Relaxed structures: Si2CGe

A uniaxial stress strained Si2CGe along [100]. Positive strain is tensile. Indices refer to the conventional cell of the ordered crystal (Cm). The atoms and the rest of the lattice relaxed, so that the only stress is the imposed one.

Si2CGe (Cm), relaxed in PBEsol (VASP):
{"group": "Cm", "cell": {"a": 18.447, "b": 3.43, "c": 6.022, "beta": 109.02}, "sites": [["C", "2a", 0.1715, 0.5, 0.998], ["C", "2a", 0.1728, 0, 0.5144], ["C", "2a", 0.3214, 0, 0.9847], ["Ge", "2a", 0.3272, 0.5, 0.4951], ["Ge", "2a", 0.499, 0.5, 0.0111], ["Ge", "2a", 0.4996, 0, 0.4955], ["Si", "2a", 0.0609, 0.5, 0.8928], ["Si", "2a", 0.0657, 0, 0.4042], ["Si", "2a", 0.1959, 0.5, 0.3638], ["Si", "2a", 0.209, 0, 0.8737], ["Si", "2a", 0.3602, 0.5, 0.8996], ["Si", "2a", 0.3668, 0, 0.317]]}

Si2CGe (Cm), -2.4% uniaxial strain along [100], relaxed in PBEsol (VASP):
{"group": "Cm", "cell": {"a": 18.004, "b": 3.458, "c": 6.014, "beta": 107.95}, "sites": [["C", "2a", 0.1782, 0.5, 0.0187], ["C", "2a", 0.3265, 0.5, 0.4832], ["C", "2a", 0.3283, 0, 0.0019], ["Ge", "2a", 0.0005, 0, 0.9837], ["Ge", "2a", 0.0009, 0.5, 0.5013], ["Ge", "2a", 0.1717, 0, 0.5065], ["Si", "2a", 0.1341, 0.5, 0.6891], ["Si", "2a", 0.1396, 0, 0.1037], ["Si", "2a", 0.2913, 0.5, 0.1272], ["Si", "2a", 0.3044, 0, 0.6357], ["Si", "2a", 0.4347, 0.5, 0.5928], ["Si", "2a", 0.44, 0, 0.1063]]}

Si2CGe (Cm), -1.2% uniaxial strain along [100], relaxed in PBEsol (VASP):
{"group": "Cm", "cell": {"a": 18.225, "b": 3.444, "c": 6.019, "beta": 108.52}, "sites": [["C", "2a", 0.1716, 0.5, 0.998], ["C", "2a", 0.1732, 0, 0.5157], ["C", "2a", 0.3216, 0, 0.9832], ["Ge", "2a", 0.3277, 0.5, 0.4945], ["Ge", "2a", 0.4993, 0.5, 0.0136], ["Ge", "2a", 0.4994, 0, 0.497], ["Si", "2a", 0.0605, 0.5, 0.8932], ["Si", "2a", 0.0655, 0, 0.4056], ["Si", "2a", 0.1957, 0.5, 0.364], ["Si", "2a", 0.2088, 0, 0.8732], ["Si", "2a", 0.3603, 0.5, 0.898], ["Si", "2a", 0.3664, 0, 0.3142]]}

Si2CGe (Cm), +1.2% uniaxial strain along [100], relaxed in PBEsol (VASP):
{"group": "Cm", "cell": {"a": 18.529, "b": 3.412, "c": 6.019, "beta": 108.26}, "sites": [["C", "2a", 0.1789, 0.5, 0.3443], ["C", "2a", 0.3274, 0.5, 0.1682], ["C", "2a", 0.3285, 0, 0.6552], ["Ge", "2a", 0.0004, 0.5, 0.4944], ["Ge", "2a", 0.0015, 0, 0.0109], ["Ge", "2a", 0.1734, 0, 0.843], ["Si", "2a", 0.1327, 0.5, 0.5854], ["Si", "2a", 0.1401, 0, 0.1818], ["Si", "2a", 0.2908, 0.5, 0.4562], ["Si", "2a", 0.304, 0, 0.9716], ["Si", "2a", 0.4339, 0.5, 0.2699], ["Si", "2a", 0.4383, 0, 0.7691]]}

Si2CGe (Cm), +2.4% uniaxial strain along [100], relaxed in PBEsol (VASP):
{"group": "Cm", "cell": {"a": 18.607, "b": 3.387, "c": 6.011, "beta": 107.42}, "sites": [["C", "2a", 0.1795, 0.5, 0.3471], ["C", "2a", 0.3276, 0.5, 0.1676], ["C", "2a", 0.3282, 0, 0.655], ["Ge", "2a", 0.0004, 0.5, 0.4928], ["Ge", "2a", 0.0024, 0, 0.0088], ["Ge", "2a", 0.174, 0, 0.8456], ["Si", "2a", 0.1323, 0.5, 0.5873], ["Si", "2a", 0.1406, 0, 0.1854], ["Si", "2a", 0.2906, 0.5, 0.4567], ["Si", "2a", 0.3038, 0, 0.9711], ["Si", "2a", 0.4334, 0.5, 0.2659], ["Si", "2a", 0.4372, 0, 0.7666]]}

Si2CGe (Cm), +2.4% uniaxial strain along [100], other dimensions held, relaxed in PBEsol (VASP):
{"group": "Cm", "cell": {"a": 18.729, "b": 3.43, "c": 6.037, "beta": 108.0}, "sites": [["C", "2a", 0.179, 0.5, 0.3454], ["C", "2a", 0.328, 0.5, 0.1682], ["C", "2a", 0.3287, 0, 0.6559], ["Ge", "2a", 0.0001, 0.5, 0.4934], ["Ge", "2a", 0.0012, 0, 0.0094], ["Ge", "2a", 0.1739, 0, 0.8434], ["Si", "2a", 0.1325, 0.5, 0.5866], ["Si", "2a", 0.1402, 0, 0.1823], ["Si", "2a", 0.2906, 0.5, 0.4563], ["Si", "2a", 0.3038, 0, 0.9713], ["Si", "2a", 0.434, 0.5, 0.2696], ["Si", "2a", 0.4379, 0, 0.7683]]}
